Trigonal Rb3BiF6 from first principles

The starting structure is a calculated one from the Alexandria database (agm002362925).

Our DFT code relaxed the cell in r2SCAN, with our DFT code's soft PAW datasets, plane waves to 500 eV, Gaussian smearing of 0.02 eV. That geometry also served for the hybrid HSE06 (our DFT code). A copy was also relaxed with PBEsol (our DFT code) and the machine-learned potential SevenNet-l3i5.

Computing times, on virtual CPUs of a shared AMD EPYC server
Method | k-points | One run
r2SCAN (our DFT code) | 4×4×4 | 34 s on 1 CPU
PBEsol (our DFT code) | 4×4×4 | 20 s on 1 CPU
SCAN+rVV10 (VASP) | 4×4×4 | not given
r2SCAN+D3(BJ) (GPAW) | 4×4×4 | not given
HISS (our DFT code) | 3×3×3 | 60 s on 1 CPU
HSE06 (our DFT code) | 3×3×3 | 51 s on 1 CPU
HSE06+BSE (VASP) | 4×4×4 | not given
SevenNet-l3i5 | n/a | under 1 s on 1 CPU
One run is the wall time to compute the 10-atom cell from scratch, at fixed geometry with those k-points, plus any analysis of its bands, orbitals and charges, which differs between methods. The time of a method with +BSE in its name includes its semilocal bands and screening, but not the run whose gap it borrows.

Spin-orbit coupling is left out of the properties listed below, though the crystal holds Bi.

Trigonal, R3 (No. 146, hexagonal axes), with a = 6.829 Å, c = 16.311 Å
F 9b (0.3363, 0.0617, 0.2165), 9b (0.0724, 0.6327, 0.0299)
Rb 3a (0, 0, 0.0023), 3a (0, 0, 0.7703), 3a (0, 0, 0.5086)
Bi 3a (0, 0, 0.2748)

Rb has 6 F at 2.76 to 2.90 Å; Bi has 6 F at 2.21 to 2.32 Å.

At 0 K, r2SCAN finds no imaginary vibration at the zone centre.

Property | r2SCAN | HSE06 | PBEsol | SevenNet-l3i5
Band gap (eV) | 5.35 | 6.26 | 4.89 | n/a
Formation energy (eV/atom) | −2.825 | n/a | −2.644 | −2.715
Volume per atom (Å³) | 21.96 | n/a | 22.10 | 23.05
Mean static permittivity | 6.1 | n/a | 6.5 | n/a
Bulk modulus (GPa) | n/a | n/a | 24 | 25
Harmonic-mean electron mass (m_e) | 1.736 | n/a | 1.561 | n/a
Mean electronic permittivity | 2.15 | n/a | 2.24 | n/a
Shear modulus (GPa) | n/a | n/a | 9 | 10
Debye temperature from elasticity (K) | n/a | n/a | 173 | 184

In r2SCAN the gap is nearly direct; the valence edge is mainly F p and Bi s; the conduction edge is mainly Bi p and Rb s. LDA in the program GPAW disagrees on the volume per atom, giving 20.07 Å³. Excitons were added by the Bethe-Salpeter equation (HSE06+BSE, in VASP), on PBEsol bands moved rigidly to the gap of HSE06. In tests, such excitons' binding energies lay up to 35% above those of published calculations. The ions are held still. In a polar crystal their screening weakens the real binding, at times severalfold if it is well under 1 eV. The equation's k-mesh and limited bands can put its refractive index 5% off, or 10% near the absorption edge. HSE06's gap is often 1 to 3 eV too narrow in a wide-gap crystal, and about 1 eV in a thin film, which puts the excitons too low by as much, and an index up to 15% too high. In HSE06+BSE, the lowest direct exciton's binding energy is 2.08 eV, the lowest bright exciton's energy is 4.20 eV and the mean refractive index at 589 nm is 1.62. The binding energy counts from the smallest direct gap, and that exciton is bright.